Relaxed structures: La6In2N

In La6In2N, one N atom in 4 was replaced by C, O or As. All runs used one cell of 36 atoms, in which the atoms and the lattice relaxed.

La6In2N (Fm-3m), relaxed in r2SCAN (our DFT code):
{"group": "Fm-3m", "cell": {"a": 10.299}, "sites": [["In", "8c", 0.25, 0.25, 0.25], ["La", "24e", 0, 0, 0.2436], ["N", "4a", 0, 0, 0]]}

La6In2N (Fm-3m), relaxed in r2SCAN+SOC (our DFT code):
{"group": "Fm-3m", "cell": {"a": 10.298}, "sites": [["In", "8c", 0.25, 0.25, 0.25], ["La", "24e", 0, 0, 0.2436], ["N", "4a", 0, 0, 0]]}

La6In2N (Fm-3m), relaxed in SCAN+rVV10 (VASP):
{"group": "Fm-3m", "cell": {"a": 10.219}, "sites": [["In", "8c", 0.25, 0.25, 0.25], ["La", "24e", 0, 0, 0.2441], ["N", "4a", 0, 0, 0]]}

La6In2N (Fm-3m), relaxed in HSE06 (our DFT code):
{"group": "Fm-3m", "cell": {"a": 10.349}, "sites": [["In", "8c", 0.25, 0.25, 0.25], ["La", "24e", 0, 0, 0.242], ["N", "4a", 0, 0, 0]]}

C substituting for N in La6In2N (Fm-3m), 1 in 4, relaxed in r2SCAN (our DFT code):
{"group": "Pm-3m", "cell": {"a": 10.31}, "sites": [["C", "1a", 0, 0, 0], ["In", "8g", 0.2506, 0.2506, 0.2506], ["La", "6e", 0, 0, 0.2458], ["La", "6f", 0.2436, 0.5, 0.5], ["La", "12h", 0, 0.2569, 0.5], ["N", "3c", 0, 0.5, 0.5]]}

C substituting for N in La6In2N (Fm-3m), 1 in 4, relaxed in PBEsol (our DFT code):
{"group": "Pm-3m", "cell": {"a": 10.091}, "sites": [["C", "1a", 0, 0, 0], ["In", "8g", 0.2505, 0.2505, 0.2505], ["La", "6e", 0, 0, 0.2473], ["La", "6f", 0.2451, 0.5, 0.5], ["La", "12h", 0, 0.2553, 0.5], ["N", "3c", 0, 0.5, 0.5]]}

C substituting for N in La6In2N (Fm-3m), 1 in 4, relaxed in r2SCAN+SOC (our DFT code):
{"group": "Pm-3m", "cell": {"a": 10.309}, "sites": [["C", "1a", 0, 0, 0], ["In", "8g", 0.2506, 0.2506, 0.2506], ["La", "6e", 0, 0, 0.2457], ["La", "6f", 0.2436, 0.5, 0.5], ["La", "12h", 0, 0.2569, 0.5], ["N", "3c", 0, 0.5, 0.5]]}

C substituting for N in La6In2N (Fm-3m), 1 in 4, relaxed in SCAN+rVV10 (VASP):
{"group": "Pm-3m", "cell": {"a": 10.227}, "sites": [["C", "1a", 0, 0, 0], ["In", "8g", 0.2512, 0.2512, 0.2512], ["La", "6e", 0, 0, 0.246], ["La", "6f", 0.2442, 0.5, 0.5], ["La", "12h", 0, 0.2565, 0.5], ["N", "3c", 0, 0.5, 0.5]]}

C substituting for N in La6In2N (Fm-3m), 1 in 4, relaxed in HSE06 (our DFT code):
{"group": "Pm-3m", "cell": {"a": 10.363}, "sites": [["C", "1a", 0, 0, 0], ["In", "8g", 0.2505, 0.2505, 0.2505], ["La", "6e", 0, 0, 0.2445], ["La", "6f", 0.2421, 0.5, 0.5], ["La", "12h", 0, 0.2587, 0.5], ["N", "3c", 0, 0.5, 0.5]]}

O substituting for N in La6In2N (Fm-3m), 1 in 4, relaxed in r2SCAN (our DFT code):
{"group": "Pm-3m", "cell": {"a": 10.291}, "sites": [["In", "8g", 0.2495, 0.2495, 0.2495], ["La", "6e", 0, 0, 0.2459], ["La", "6f", 0.2436, 0.5, 0.5], ["La", "12h", 0, 0.2561, 0.5], ["N", "3c", 0, 0.5, 0.5], ["O", "1a", 0, 0, 0]]}

O substituting for N in La6In2N (Fm-3m), 1 in 4, relaxed in PBEsol (our DFT code):
{"group": "Pm-3m", "cell": {"a": 10.082}, "sites": [["In", "8g", 0.2496, 0.2496, 0.2496], ["La", "6e", 0, 0, 0.2471], ["La", "6f", 0.245, 0.5, 0.5], ["La", "12h", 0, 0.2545, 0.5], ["N", "3c", 0, 0.5, 0.5], ["O", "1a", 0, 0, 0]]}

O substituting for N in La6In2N (Fm-3m), 1 in 4, relaxed in r2SCAN+SOC (our DFT code):
{"group": "Pm-3m", "cell": {"a": 10.291}, "sites": [["In", "8g", 0.2495, 0.2495, 0.2495], ["La", "6e", 0, 0, 0.2458], ["La", "6f", 0.2437, 0.5, 0.5], ["La", "12h", 0, 0.2562, 0.5], ["N", "3c", 0, 0.5, 0.5], ["O", "1a", 0, 0, 0]]}

O substituting for N in La6In2N (Fm-3m), 1 in 4, relaxed in SCAN+rVV10 (VASP):
{"group": "Pm-3m", "cell": {"a": 10.211}, "sites": [["In", "8g", 0.249, 0.249, 0.249], ["La", "6e", 0, 0, 0.2464], ["La", "6f", 0.2441, 0.5, 0.5], ["La", "12h", 0, 0.2555, 0.5], ["N", "3c", 0, 0.5, 0.5], ["O", "1a", 0, 0, 0]]}

O substituting for N in La6In2N (Fm-3m), 1 in 4, relaxed in HSE06 (our DFT code):
{"group": "Pm-3m", "cell": {"a": 10.335}, "sites": [["In", "8g", 0.2496, 0.2496, 0.2496], ["La", "6e", 0, 0, 0.2442], ["La", "6f", 0.2421, 0.5, 0.5], ["La", "12h", 0, 0.2578, 0.5], ["N", "3c", 0, 0.5, 0.5], ["O", "1a", 0, 0, 0]]}

As substituting for N in La6In2N (Fm-3m), 1 in 4, relaxed in r2SCAN (our DFT code):
{"group": "Pm-3m", "cell": {"a": 10.399}, "sites": [["As", "1a", 0, 0, 0], ["In", "8g", 0.2512, 0.2512, 0.2512], ["La", "6e", 0, 0, 0.2705], ["La", "6f", 0.2437, 0.5, 0.5], ["La", "12h", 0, 0.26, 0.5], ["N", "3c", 0, 0.5, 0.5]]}

As substituting for N in La6In2N (Fm-3m), 1 in 4, relaxed in PBEsol (our DFT code):
{"group": "Pm-3m", "cell": {"a": 10.166}, "sites": [["As", "1a", 0, 0, 0], ["In", "8g", 0.2508, 0.2508, 0.2508], ["La", "6e", 0, 0, 0.2738], ["La", "6f", 0.2439, 0.5, 0.5], ["La", "12h", 0, 0.2577, 0.5], ["N", "3c", 0, 0.5, 0.5]]}

As substituting for N in La6In2N (Fm-3m), 1 in 4, relaxed in r2SCAN+SOC (our DFT code):
{"group": "Pm-3m", "cell": {"a": 10.398}, "sites": [["As", "1a", 0, 0, 0], ["In", "8g", 0.2512, 0.2512, 0.2512], ["La", "6e", 0, 0, 0.2703], ["La", "6f", 0.2438, 0.5, 0.5], ["La", "12h", 0, 0.2602, 0.5], ["N", "3c", 0, 0.5, 0.5]]}

As substituting for N in La6In2N (Fm-3m), 1 in 4, relaxed in SCAN+rVV10 (VASP):
{"group": "Pm-3m", "cell": {"a": 10.318}, "sites": [["As", "1a", 0, 0, 0], ["In", "8g", 0.2531, 0.2531, 0.2531], ["La", "6e", 0, 0, 0.2704], ["La", "6f", 0.2444, 0.5, 0.5], ["La", "12h", 0, 0.2597, 0.5], ["N", "3c", 0, 0.5, 0.5]]}

As substituting for N in La6In2N (Fm-3m), 1 in 4, relaxed in HSE06 (our DFT code):
{"group": "Pm-3m", "cell": {"a": 10.46}, "sites": [["As", "1a", 0, 0, 0], ["In", "8g", 0.251, 0.251, 0.251], ["La", "6e", 0, 0, 0.2675], ["La", "6f", 0.2419, 0.5, 0.5], ["La", "12h", 0, 0.262, 0.5], ["N", "3c", 0, 0.5, 0.5]]}
